Relaxed structures: PbSnPSb

In PbSnPSb, every Pb atom was replaced by Ge or Cd. Each began in the structure of PbSnPSb, and the atoms and the lattice relaxed within its symmetry.

CdSnPSb (R3m), relaxed in PBE+D3(BJ) (VASP):
{"group": "R3m", "cell": {"a": 4.373, "c": 21.499}, "sites": [["Cd", "3a", 0, 0, 0.483], ["P", "3a", 0, 0, 0.1308], ["Sb", "3a", 0, 0, 0.6208], ["Sn", "3a", 0, 0, 0.0153]]}

CdSnPSb (R3m), held on the lattice of PbSnPSb, relaxed in PBE+D3(BJ) (VASP):
{"group": "R3m", "cell": {"a": 4.297, "c": 26.935}, "sites": [["Cd", "3a", 0, 0, 0.4623], ["P", "3a", 0, 0, 0.1204], ["Sb", "3a", 0, 0, 0.6412], ["Sn", "3a", 0, 0, 0.0261]]}
